Relaxed structures: BaPdGeSi2

In BaPdGeSi2, every Ge atom was replaced by Al, Sn or Pb. Each began in the structure of BaPdGeSi2, and the atoms and the lattice relaxed within its symmetry.

BaPdGeSi2 (I4mm), relaxed in LDA (GPAW):
{"group": "I4mm", "cell": {"a": 4.4, "c": 10.135}, "sites": [["Ba", "2a", 0, 0, 0.9988], ["Ge", "2a", 0, 0, 0.3943], ["Pd", "2a", 0, 0, 0.651], ["Si", "4b", 0, 0.5, 0.2521]]}

BaPdGeSi2 (I4mm), relaxed in rSCAN (VASP):
{"group": "I4mm", "cell": {"a": 4.458, "c": 10.37}, "sites": [["Ba", "2a", 0, 0, 0.9995], ["Ge", "2a", 0, 0, 0.3912], ["Pd", "2a", 0, 0, 0.653], ["Si", "4b", 0, 0.5, 0.2523]]}

BaPdGeSi2 (I4mm), relaxed in OFR2 (VASP):
{"group": "I4mm", "cell": {"a": 4.439, "c": 10.241}, "sites": [["Ba", "2a", 0, 0, 0.9993], ["Ge", "2a", 0, 0, 0.3928], ["Pd", "2a", 0, 0, 0.6517], ["Si", "4b", 0, 0.5, 0.2522]]}

BaPdGeSi2 (I4mm), relaxed in optB88-vdW (CP2K):
{"group": "I4mm", "cell": {"a": 4.539, "c": 10.445}, "sites": [["Ba", "2a", 0, 0, 0.0004], ["Ge", "2a", 0, 0, 0.3906], ["Pd", "2a", 0, 0, 0.6541], ["Si", "4b", 0, 0.5, 0.2515]]}

BaPdAlSi2 (I4mm), relaxed in LDA (GPAW):
{"group": "I4mm", "cell": {"a": 4.401, "c": 10.227}, "sites": [["Al", "2a", 0, 0, 0.3948], ["Ba", "2a", 0, 0, 0.0016], ["Pd", "2a", 0, 0, 0.6489], ["Si", "4b", 0, 0.5, 0.2515]]}

BaPdAlSi2 (I4mm), relaxed in OFR2 (VASP):
{"group": "I4mm", "cell": {"a": 4.448, "c": 10.317}, "sites": [["Al", "2a", 0, 0, 0.3925], ["Ba", "2a", 0, 0, 0.0027], ["Pd", "2a", 0, 0, 0.649], ["Si", "4b", 0, 0.5, 0.252]]}

BaPdAlSi2 (I4mm), relaxed in optB88-vdW (CP2K):
{"group": "I4mm", "cell": {"a": 4.525, "c": 10.43}, "sites": [["Al", "2a", 0, 0, 0.3898], ["Ba", "2a", 0, 0, 0.0037], ["Pd", "2a", 0, 0, 0.6489], ["Si", "4b", 0, 0.5, 0.2529]]}

BaPdSnSi2 (I4mm), relaxed in LDA (GPAW):
{"group": "I4mm", "cell": {"a": 4.543, "c": 10.343}, "sites": [["Ba", "2a", 0, 0, 0.0013], ["Pd", "2a", 0, 0, 0.6586], ["Si", "4b", 0, 0.5, 0.2458], ["Sn", "2a", 0, 0, 0.3966]]}

BaPdSnSi2 (I4mm), relaxed in OFR2 (VASP):
{"group": "I4mm", "cell": {"a": 4.594, "c": 10.437}, "sites": [["Ba", "2a", 0, 0, 0.0019], ["Pd", "2a", 0, 0, 0.6591], ["Si", "4b", 0, 0.5, 0.246], ["Sn", "2a", 0, 0, 0.3952]]}

BaPdSnSi2 (I4mm), relaxed in optB88-vdW (CP2K):
{"group": "I4mm", "cell": {"a": 4.692, "c": 10.663}, "sites": [["Ba", "2a", 0, 0, 0.0029], ["Pd", "2a", 0, 0, 0.6611], ["Si", "4b", 0, 0.5, 0.2453], ["Sn", "2a", 0, 0, 0.3936]]}

BaPdPbSi2 (I4mm), relaxed in PBEsol (our DFT code):
{"group": "I4mm", "cell": {"a": 4.616, "c": 10.609}, "sites": [["Ba", "2a", 0, 0, 0.0017], ["Pb", "2a", 0, 0, 0.3985], ["Pd", "2a", 0, 0, 0.6638], ["Si", "4b", 0, 0.5, 0.2421]]}

BaPdPbSi2 (I4mm), relaxed in LDA (GPAW):
{"group": "I4mm", "cell": {"a": 4.582, "c": 10.538}, "sites": [["Ba", "2a", 0, 0, 0.0011], ["Pb", "2a", 0, 0, 0.3989], ["Pd", "2a", 0, 0, 0.6634], ["Si", "4b", 0, 0.5, 0.2424]]}

BaPdPbSi2 (I4mm), relaxed in rSCAN (VASP):
{"group": "I4mm", "cell": {"a": 4.668, "c": 10.75}, "sites": [["Ba", "2a", 0, 0, 0.0016], ["Pb", "2a", 0, 0, 0.3981], ["Pd", "2a", 0, 0, 0.6649], ["Si", "4b", 0, 0.5, 0.2418]]}

BaPdPbSi2 (I4mm), relaxed in OFR2 (VASP):
{"group": "I4mm", "cell": {"a": 4.637, "c": 10.622}, "sites": [["Ba", "2a", 0, 0, 0.0016], ["Pb", "2a", 0, 0, 0.3977], ["Pd", "2a", 0, 0, 0.6641], ["Si", "4b", 0, 0.5, 0.2424]]}

BaPdPbSi2 (I4mm), relaxed in HSE06 (our DFT code):
{"group": "I4mm", "cell": {"a": 4.622, "c": 10.817}, "sites": [["Ba", "2a", 0, 0, 0.0017], ["Pb", "2a", 0, 0, 0.3979], ["Pd", "2a", 0, 0, 0.6639], ["Si", "4b", 0, 0.5, 0.2424]]}

BaPdPbSi2 (I4mm), relaxed in optB88-vdW (CP2K):
{"group": "I4mm", "cell": {"a": 4.748, "c": 10.889}, "sites": [["Ba", "2a", 0, 0, 0.004], ["Pb", "2a", 0, 0, 0.3958], ["Pd", "2a", 0, 0, 0.6663], ["Si", "4b", 0, 0.5, 0.241]]}

BaPdPbSi2 (I4mm), held on the lattice of BaPdGeSi2, relaxed in r2SCAN (our DFT code):
{"group": "I4mm", "cell": {"a": 4.457, "c": 10.387}, "sites": [["Ba", "2a", 0, 0, 0.0019], ["Pb", "2a", 0, 0, 0.3991], ["Pd", "2a", 0, 0, 0.6601], ["Si", "4b", 0, 0.5, 0.2436]]}

BaPdPbSi2 (I4mm), held on the lattice of BaPdGeSi2, relaxed in PBEsol (our DFT code):
{"group": "I4mm", "cell": {"a": 4.419, "c": 10.203}, "sites": [["Ba", "2a", 0, 0, 0.0016], ["Pb", "2a", 0, 0, 0.3999], ["Pd", "2a", 0, 0, 0.66], ["Si", "4b", 0, 0.5, 0.2433]]}

BaPdPbSi2 (I4mm), held on the lattice of BaPdGeSi2, relaxed in LDA (GPAW):
{"group": "I4mm", "cell": {"a": 4.4, "c": 10.135}, "sites": [["Ba", "2a", 0, 0, 0.0013], ["Pb", "2a", 0, 0, 0.4], ["Pd", "2a", 0, 0, 0.6601], ["Si", "4b", 0, 0.5, 0.2434]]}

BaPdPbSi2 (I4mm), held on the lattice of BaPdGeSi2, relaxed in OFR2 (VASP):
{"group": "I4mm", "cell": {"a": 4.439, "c": 10.242}, "sites": [["Ba", "2a", 0, 0, 0.0016], ["Pb", "2a", 0, 0, 0.3993], ["Pd", "2a", 0, 0, 0.66], ["Si", "4b", 0, 0.5, 0.2436]]}

BaPdPbSi2 (I4mm), held on the lattice of BaPdGeSi2, relaxed in HSE06 (our DFT code):
{"group": "I4mm", "cell": {"a": 4.436, "c": 10.366}, "sites": [["Ba", "2a", 0, 0, 0.0012], ["Pb", "2a", 0, 0, 0.4002], ["Pd", "2a", 0, 0, 0.6598], ["Si", "4b", 0, 0.5, 0.2435]]}

BaPdPbSi2 (I4mm), held on the lattice of BaPdGeSi2, relaxed in optB88-vdW (CP2K):
{"group": "I4mm", "cell": {"a": 4.539, "c": 10.444}, "sites": [["Ba", "2a", 0, 0, 0.0033], ["Pb", "2a", 0, 0, 0.3982], ["Pd", "2a", 0, 0, 0.6618], ["Si", "4b", 0, 0.5, 0.2424]]}
